Crystal record: Fe3CoPt2 (P3m1)

Fe3CoPt2 was modelled from Fe3CoNi2 (P3m1; itself made from Ni by substitution) by replacing Ni by Pt.

VASP relaxed the cell in PBEsol, with PBE PAW potentials (Fe, Co, Pt), a 500 eV cutoff, Gaussian smearing of 0.1 eV. That geometry also served for MS2 (VASP). A copy was also relaxed with the machine-learned potential PET-OMat-S.

Computing times, on virtual CPUs of a shared server
Method | k-points | One run
PBEsol (VASP) | 19×19×3 | 76 s on 12 CPUs
MS2 (VASP) | 19×19×3 | 14 min on 8 CPUs
PET-OMat-S | n/a | under 1 s on 1 CPU
One run is the wall time to compute the 6-atom cell from scratch, at fixed geometry with those k-points, plus any analysis of its bands, orbitals and charges, which differs between methods.

A machine-learned potential finds that this structure, once disturbed, distorts and gains at least 41 meV per atom. The density of states is a broadened average over interpolated bands, and can be 20% or more from the value at the Fermi level itself. The spins were started parallel, and another order may lie lower.

The crystal is trigonal (P3m1). Its primitive cell in extended XYZ format, in Å:
6
Lattice="2.6508 0 0 -1.3254 2.2957 0 0 0 12.6262" pbc="T T T"
Fe 0 1.53 0.842
Fe 1.325 0.765 7.61
Fe 1.325 0.765 11.438
Co 0 1.53 9.539
Pt 1.325 0.765 2.978
Pt 0 1.53 5.471

Method | Formation energy (eV/atom) | Spin moment per atom (μB) | Volume per atom (Å³) | Density of states at E_F (states/eV per atom)
PBEsol | 0.071 | 1.73 | 12.81 | 1.15
PET-OMat-S | 0.017 | n/a | 13.25 | n/a
MS2 | n/a | 1.82 | n/a | 0.87

It has no band gap in PBEsol.

At 0 K, PET-OMat-S finds it unstable, with imaginary vibration at the zone centre (down to 56i cm⁻¹). In PBEsol it is unstable against its elements.